InGaAl4N5As (Cm)

This crystal was built from Ga2Al4N5As (Cm; itself made from AlN by substitution) by replacing 50% of the Ga by In in an ordered pattern.

How was it computed?
Our DFT code relaxed the cell in r2SCAN, with our DFT code's soft PAW datasets, plane waves to 500 eV, Gaussian smearing of 0.1 eV. A copy was also relaxed with the hybrid HSE06 (our DFT code) and PBEsol (our DFT code).

Computing times, on virtual CPUs of a shared AMD EPYC server
Method | k-points | One run
r2SCAN (our DFT code) | 9×6×9 | 3.3 min on 1 CPU
PBEsol (our DFT code) | 9×6×9 | 2.1 min on 1 CPU
LAK (VASP) | 9×6×9 | not given
HSE06 (our DFT code) | 9×6×9 | 2 min on 8 CPUs
HISS (our DFT code) | 9×6×9 | 2 min on 8 CPUs
One run is the wall time to compute the 12-atom cell from scratch, at fixed geometry with those k-points, plus any analysis of its bands, orbitals and charges, which differs between methods.

HSE06 tends to make a metal's bands too wide and its moments too large, so a GGA is often nearer to measurement. The density of states is a broadened average over interpolated bands, and can be 20% or more from the value at the Fermi level itself.

What does the calculation predict?
Formation energy (eV/atom): r2SCAN gives −0.896, HSE06 gives −0.785, PBEsol gives −0.776
Volume per atom (Å³): r2SCAN gives 12.93, HSE06 gives 12.89, PBEsol gives 12.96
Bulk modulus (GPa): PBEsol gives 147
Density of states within 0.4 eV of E_F (states/eV per atom): r2SCAN gives 0.04, HSE06 gives 0.03, PBEsol gives 0.08

It has no band gap in r2SCAN. It has none in HSE06 either.

What is known of its stability?
At 0 K, r2SCAN finds no imaginary vibration at the zone centre. Its r2SCAN energy of mixing from Ga2Al4N5As and In2Al4N5As in the Cm structure is −14 meV/atom.

Where are the atoms?
Monoclinic, Cm (No. 8), with a = 17.850 Å, b = 3.296 Å, c = 5.277 Å, β = 90.4°
N 2a (0.4544, 0, 0.118), 2a (0.9090, 0, 0.621), 2a (0.2020, 0, 0.635), 2a (0.0999, 0, 0.109), 2a (0.5523, 0, 0.620)
Al 2a (0.4516, 0, 0.491), 2a (0.9136, 0, 0.981), 2a (0.1972, 0, 0.983), 2a (0.5537, 0, 0.989)
In 2a (0.7795, 0, 0.577)
Ga 2a (0.1031, 0, 0.492)
As 2a (0.7837, 0, 0.105)